Relaxed structures: CdZn7O8

One point defect at a time was put into CdZn7O8: O vacancy (site 1 of 8); Zn vacancy (site 3 of 7); O interstitial. The perfect cell has 48 atoms. Its lattice was held, and the atoms relaxed.

A neutral O vacancy (site 1 of 8) in CdZn7O8 (P3m1), 48-atom cell, relaxed in r2SCAN:
{"group": "P31m", "cell": {"a": 5.654, "c": 21.322}, "sites": [["Cd", "3c", 0, 0.6619, 0.501], ["O", "1a", 0, 0, 0.4558], ["O", "1a", 0, 0, 0.7281], ["O", "1a", 0, 0, 0.9721], ["O", "2b", "1/3", "2/3", 0.2155], ["O", "2b", "1/3", "2/3", 0.4517], ["O", "2b", "1/3", "2/3", 0.7281], ["O", "2b", "1/3", "2/3", 0.9744], ["O", "3c", 0, 0.6655, 0.8508], ["O", "3c", 0, 0.6663, 0.6053], ["O", "3c", 0, 0.6719, 0.3315], ["O", "3c", 0, 0.6756, 0.0965], ["Zn", "1a", 0, 0, 0.1369], ["Zn", "1a", 0, 0, 0.3648], ["Zn", "1a", 0, 0, 0.6351], ["Zn", "1a", 0, 0, 0.8796], ["Zn", "2b", "1/3", "2/3", 0.1226], ["Zn", "2b", "1/3", "2/3", 0.3596], ["Zn", "2b", "1/3", "2/3", 0.6354], ["Zn", "2b", "1/3", "2/3", 0.8814], ["Zn", "3c", 0, 0.6663, 0.758], ["Zn", "3c", 0, 0.6709, 0.0036], ["Zn", "3c", 0, 0.6919, 0.2392]]}

A neutral O vacancy (site 1 of 8) in CdZn7O8 (P3m1), 48-atom cell, relaxed in PBEsol:
{"group": "P31m", "cell": {"a": 5.643, "c": 21.315}, "sites": [["Cd", "3c", 0, 0.6618, 0.5012], ["O", "1a", 0, 0, 0.4559], ["O", "1a", 0, 0, 0.7278], ["O", "1a", 0, 0, 0.9721], ["O", "2b", "1/3", "2/3", 0.2157], ["O", "2b", "1/3", "2/3", 0.4516], ["O", "2b", "1/3", "2/3", 0.7278], ["O", "2b", "1/3", "2/3", 0.9745], ["O", "3c", 0, 0.6655, 0.8507], ["O", "3c", 0, 0.6663, 0.6049], ["O", "3c", 0, 0.672, 0.3315], ["O", "3c", 0, 0.6759, 0.0967], ["Zn", "1a", 0, 0, 0.1372], ["Zn", "1a", 0, 0, 0.365], ["Zn", "1a", 0, 0, 0.6348], ["Zn", "1a", 0, 0, 0.8797], ["Zn", "2b", "1/3", "2/3", 0.1228], ["Zn", "2b", "1/3", "2/3", 0.3598], ["Zn", "2b", "1/3", "2/3", 0.6351], ["Zn", "2b", "1/3", "2/3", 0.8814], ["Zn", "3c", 0, 0.6664, 0.7579], ["Zn", "3c", 0, 0.6709, 0.0038], ["Zn", "3c", 0, 0.6929, 0.2392]]}

A neutral O vacancy (site 1 of 8) in CdZn7O8 (P3m1), 48-atom cell, relaxed in r2SCAN+D4:
{"group": "P31m", "cell": {"a": 5.637, "c": 21.259}, "sites": [["Cd", "3c", 0, 0.6614, 0.5011], ["O", "1a", 0, 0, 0.4559], ["O", "1a", 0, 0, 0.7281], ["O", "1a", 0, 0, 0.9721], ["O", "2b", "1/3", "2/3", 0.2156], ["O", "2b", "1/3", "2/3", 0.4513], ["O", "2b", "1/3", "2/3", 0.7282], ["O", "2b", "1/3", "2/3", 0.9746], ["O", "3c", 0, 0.6654, 0.8509], ["O", "3c", 0, 0.6663, 0.6053], ["O", "3c", 0, 0.6723, 0.3313], ["O", "3c", 0, 0.6761, 0.0966], ["Zn", "1a", 0, 0, 0.1373], ["Zn", "1a", 0, 0, 0.3649], ["Zn", "1a", 0, 0, 0.635], ["Zn", "1a", 0, 0, 0.8796], ["Zn", "2b", "1/3", "2/3", 0.1226], ["Zn", "2b", "1/3", "2/3", 0.3592], ["Zn", "2b", "1/3", "2/3", 0.6354], ["Zn", "2b", "1/3", "2/3", 0.8815], ["Zn", "3c", 0, 0.6663, 0.7581], ["Zn", "3c", 0, 0.6711, 0.0037], ["Zn", "3c", 0, 0.6935, 0.2389]]}

A neutral Zn vacancy (site 3 of 7) in CdZn7O8 (P3m1), 48-atom cell, spin-polarized, relaxed in r2SCAN:
{"group": "P31m", "cell": {"a": 5.654, "c": 21.322}, "sites": [["Cd", "3c", 0, 0.6698, 0.5041], ["O", "1a", 0, 0, 0.215], ["O", "1a", 0, 0, 0.4605], ["O", "1a", 0, 0, 0.7288], ["O", "1a", 0, 0, 0.9708], ["O", "2b", "1/3", "2/3", 0.2116], ["O", "2b", "1/3", "2/3", 0.4575], ["O", "2b", "1/3", "2/3", 0.7294], ["O", "2b", "1/3", "2/3", 0.9711], ["O", "3c", 0, 0.6051, 0.3317], ["O", "3c", 0, 0.6653, 0.6083], ["O", "3c", 0, 0.6666, 0.8501], ["O", "3c", 0, 0.6684, 0.0919], ["Zn", "1a", 0, 0, 0.1221], ["Zn", "1a", 0, 0, 0.636], ["Zn", "1a", 0, 0, 0.8784], ["Zn", "2b", "1/3", "2/3", 0.1201], ["Zn", "2b", "1/3", "2/3", 0.3676], ["Zn", "2b", "1/3", "2/3", 0.6369], ["Zn", "2b", "1/3", "2/3", 0.8786], ["Zn", "3c", 0, 0.6654, 0.2433], ["Zn", "3c", 0, 0.6671, 0.7575], ["Zn", "3c", 0, 0.6674, 0.9995]]}

A neutral Zn vacancy (site 3 of 7) in CdZn7O8 (P3m1), 48-atom cell, spin-polarized, relaxed in PBEsol (doubtful):
{"group": "P31m", "cell": {"a": 5.643, "c": 21.315}, "sites": [["Cd", "3c", 0, 0.6689, 0.5041], ["O", "1a", 0, 0, 0.2153], ["O", "1a", 0, 0, 0.4612], ["O", "1a", 0, 0, 0.7283], ["O", "1a", 0, 0, 0.9707], ["O", "2b", "1/3", "2/3", 0.2119], ["O", "2b", "1/3", "2/3", 0.4573], ["O", "2b", "1/3", "2/3", 0.7291], ["O", "2b", "1/3", "2/3", 0.9711], ["O", "3c", 0, 0.6087, 0.3322], ["O", "3c", 0, 0.6651, 0.6079], ["O", "3c", 0, 0.6666, 0.8498], ["O", "3c", 0, 0.6684, 0.092], ["Zn", "1a", 0, 0, 0.1226], ["Zn", "1a", 0, 0, 0.6354], ["Zn", "1a", 0, 0, 0.8783], ["Zn", "2b", "1/3", "2/3", 0.1205], ["Zn", "2b", "1/3", "2/3", 0.3672], ["Zn", "2b", "1/3", "2/3", 0.6366], ["Zn", "2b", "1/3", "2/3", 0.8785], ["Zn", "3c", 0, 0.6653, 0.2441], ["Zn", "3c", 0, 0.6672, 0.7573], ["Zn", "3c", 0, 0.6674, 0.9997]]}

A neutral Zn vacancy (site 3 of 7) in CdZn7O8 (P3m1), 48-atom cell, spin-polarized, relaxed in r2SCAN+D4:
{"group": "P31m", "cell": {"a": 5.637, "c": 21.259}, "sites": [["Cd", "3c", 0, 0.6737, 0.5038], ["O", "1a", 0, 0, 0.2152], ["O", "1a", 0, 0, 0.4571], ["O", "1a", 0, 0, 0.7288], ["O", "1a", 0, 0, 0.9708], ["O", "2b", "1/3", "2/3", 0.2121], ["O", "2b", "1/3", "2/3", 0.458], ["O", "2b", "1/3", "2/3", 0.7291], ["O", "2b", "1/3", "2/3", 0.9712], ["O", "3c", 0, 0.6085, 0.3323], ["O", "3c", 0, 0.6658, 0.6079], ["O", "3c", 0, 0.6665, 0.85], ["O", "3c", 0, 0.6683, 0.0921], ["Zn", "1a", 0, 0, 0.1222], ["Zn", "1a", 0, 0, 0.6361], ["Zn", "1a", 0, 0, 0.8783], ["Zn", "2b", "1/3", "2/3", 0.1204], ["Zn", "2b", "1/3", "2/3", 0.368], ["Zn", "2b", "1/3", "2/3", 0.6365], ["Zn", "2b", "1/3", "2/3", 0.8786], ["Zn", "3c", 0, 0.6659, 0.2437], ["Zn", "3c", 0, 0.6668, 0.7574], ["Zn", "3c", 0, 0.6673, 0.9997]]}

A neutral O interstitial in CdZn7O8 (P3m1), 48-atom cell, relaxed in r2SCAN:
49
Lattice="4.8966 -2.827 0 0 5.6541 0 0 0 21.3222" pbc="T T T"
Zn 4.887 -0.948 0.023
Zn 3.254 1.878 0.033
Zn 1.621 4.706 0.033
O 1.668 -0.923 1.997
O 0.033 1.904 1.978
O 3.299 1.906 1.997
Zn 3.308 -1.86 2.595
Zn 1.657 0.968 2.587
Zn 0.035 3.778 2.587
O 1.689 0.999 4.546
O 0.078 3.79 4.546
O 3.362 -1.829 4.559
Zn 1.704 -0.894 5.105
Zn 3.342 1.923 5.105
Zn 0.084 1.933 5.233
O 1.741 -0.864 7.054
O 3.387 1.94 7.054
O 0.133 1.961 7.219
Zn 3.321 -1.852 7.667
Zn 1.824 0.972 7.735
Zn 0.121 3.921 7.735
O 3.252 3.762 9.585
O 1.959 0.952 9.684
O 0.172 4.048 9.684
Cd 0.159 1.977 10.047
Cd 1.847 -0.85 10.83
Cd 3.452 2.025 10.83
O 4.213 -1.337 12.07
O 3.119 1.766 13.011
O 1.456 4.646 13.011
O 4.868 -0.959 13.375
Zn 3 3.617 13.64
Zn 1.595 0.791 13.688
Zn 4.748 0.986 13.688
O 3.146 3.701 15.6
O 1.551 0.879 15.651
O 4.801 0.904 15.651
Zn 4.788 -1.005 16.188
Zn 3.168 1.836 16.256
Zn 1.542 4.652 16.256
O 4.839 -0.975 18.164
O 3.211 1.857 18.21
O 1.582 4.679 18.21
Zn 1.571 0.916 18.789
Zn 4.843 0.902 18.789
Zn 3.218 3.743 18.799
O 1.622 0.936 20.751
O 4.886 0.937 20.751
O 3.254 3.763 20.758

A neutral O interstitial in CdZn7O8 (P3m1), 48-atom cell, relaxed in PBEsol:
49
Lattice="4.8873 -2.8217 0 0 5.6434 0 0 0 21.3154" pbc="T T T"
Zn 4.879 -0.945 0.025
Zn 3.249 1.875 0.032
Zn 1.619 4.698 0.032
O 1.663 -0.922 1.994
O 0.031 1.899 1.978
O 3.291 1.901 1.994
Zn 3.298 -1.858 2.596
Zn 1.653 0.964 2.588
Zn 0.033 3.771 2.588
O 1.683 0.994 4.546
O 0.073 3.782 4.546
O 3.349 -1.829 4.557
Zn 1.697 -0.896 5.112
Zn 3.331 1.917 5.112
Zn 0.078 1.926 5.23
O 1.732 -0.867 7.06
O 3.373 1.934 7.06
O 0.124 1.953 7.21
Zn 3.313 -1.849 7.675
Zn 1.807 0.969 7.738
Zn 0.114 3.902 7.738
O 3.246 3.755 9.592
O 1.945 0.948 9.683
O 0.164 4.032 9.683
Cd 0.156 1.971 10.075
Cd 1.835 -0.852 10.826
Cd 3.438 2.015 10.826
O 4.205 -1.334 12.079
O 3.122 1.763 12.993
O 1.458 4.644 12.993
O 4.88 -0.945 13.365
Zn 2.992 3.609 13.626
Zn 1.603 0.792 13.683
Zn 4.745 0.992 13.683
O 1.556 0.881 15.643
O 4.799 0.907 15.643
O 3.147 3.698 15.583
Zn 4.784 -1 16.175
Zn 3.169 1.839 16.248
Zn 1.548 4.647 16.248
O 4.834 -0.971 18.15
O 3.209 1.857 18.2
O 1.583 4.673 18.2
Zn 1.571 0.917 18.78
Zn 4.838 0.902 18.78
Zn 3.217 3.739 18.793
O 1.62 0.935 20.741
O 4.878 0.935 20.741
O 3.249 3.757 20.749

A neutral O interstitial in CdZn7O8 (P3m1), 48-atom cell, relaxed in r2SCAN+D4:
49
Lattice="4.882 -2.8186 0 0 5.6373 0 0 0 21.2595" pbc="T T T"
Zn 4.87 -0.946 0.022
Zn 3.243 1.872 0.034
Zn 1.615 4.691 0.034
O 1.665 -0.919 1.992
O 0.035 1.899 1.971
O 3.291 1.902 1.992
Zn 3.3 -1.853 2.588
Zn 1.654 0.966 2.578
Zn 0.036 3.768 2.578
O 3.359 -1.819 4.546
O 1.689 1.001 4.532
O 0.084 3.781 4.532
Zn 1.704 -0.888 5.086
Zn 3.338 1.92 5.086
Zn 0.09 1.931 5.221
O 1.746 -0.854 7.03
O 3.388 1.939 7.03
O 0.145 1.963 7.201
Zn 3.321 -1.841 7.638
Zn 1.832 0.973 7.713
Zn 0.132 3.918 7.713
O 3.252 3.757 9.55
O 1.971 0.955 9.658
O 0.185 4.048 9.658
Cd 0.173 1.979 10.008
Cd 1.859 -0.841 10.804
Cd 3.456 2.031 10.804
O 4.194 -1.337 12.016
O 3.096 1.756 12.974
O 1.442 4.622 12.974
O 4.826 -0.972 13.338
Zn 1.575 0.783 13.646
Zn 4.721 0.972 13.646
Zn 2.98 3.6 13.609
O 1.536 0.871 15.604
O 4.777 0.894 15.604
O 3.127 3.685 15.564
Zn 4.764 -1.007 16.143
Zn 3.148 1.823 16.209
Zn 1.525 4.634 16.209
O 4.82 -0.975 18.113
O 3.197 1.848 18.158
O 1.571 4.663 18.158
Zn 1.561 0.91 18.736
Zn 4.823 0.896 18.736
Zn 3.203 3.728 18.743
O 1.616 0.932 20.692
O 4.87 0.934 20.692
O 3.242 3.751 20.697
